Relaxed structures: HfZr2N3

The amount of O in HfZr2N3 was varied, by putting it in place of one N atom (site 1 of 2) in cells of 36 and 12 atoms. In each cell the atoms and the lattice relaxed.

O substituting for N (site 1 of 2) in HfZr2N3 (C2/m), 5.56% O, relaxed in PBEsol:
36
Lattice="-0.9255 -4.809 -5.2507 -0.9253 4.8079 -5.2497 7.4024 -0.0004 -5.2544" pbc="T T T"
N 3.728 0 -14.405
Hf 4.633 1.587 -13.116
N 5.581 -3.167 -11.84
N 5.538 -0.015 -11.846
Zr 0.915 -1.595 -10.5
Zr -1.846 -0.004 -10.496
Zr 3.694 0.017 -10.511
Zr 0.955 1.543 -10.46
Zr 6.425 -1.589 -10.445
N 4.615 -1.626 -9.163
N 4.615 1.625 -9.158
N 1.836 3.181 -9.168
N 1.837 -3.173 -9.146
N -0.933 -1.628 -9.142
N 1.877 -0.011 -9.144
Hf 2.836 -1.601 -7.937
Zr -0.028 0.049 -7.92
Zr 5.555 0.012 -7.87
Hf 2.772 1.604 -7.877
Hf 0.007 3.204 -7.877
Hf 5.554 3.207 -7.886
N 3.698 -3.169 -6.606
O 0.942 -1.634 -6.606
N 6.484 -1.625 -6.598
N 3.662 -0.018 -6.609
N 0.938 1.611 -6.596
N 3.719 3.182 -6.592
Zr 4.619 1.576 -5.262
Zr 4.62 -1.594 -5.246
Zr 1.881 0.05 -5.211
Zr -0.92 1.595 -5.25
N -0.016 -3.178 -3.916
N 0.021 -0.005 -3.908
Hf 0.893 1.545 -2.672
Zr 3.697 -0.004 -2.631
N 1.824 0.018 -1.35

O substituting for N (site 1 of 2) in HfZr2N3 (C2/m), 16.7% O, relaxed in PBEsol:
12
Lattice="5.558 -0.0026 -0.0014 2.7768 4.8156 0.0014 -1.8512 0.0031 5.2433" pbc="T T T"
Zr 0.026 0.056 0.027
Zr 2.804 1.539 0.025
Zr 5.494 3.228 0.054
N 0.91 1.651 1.344
N 3.696 3.188 1.341
N 6.506 4.793 1.356
Zr 1.827 0.054 2.596
Hf 4.603 1.543 2.594
Hf 1.919 3.21 2.568
N 2.794 1.648 3.903
O 5.575 3.179 3.892
N 2.746 4.805 3.894
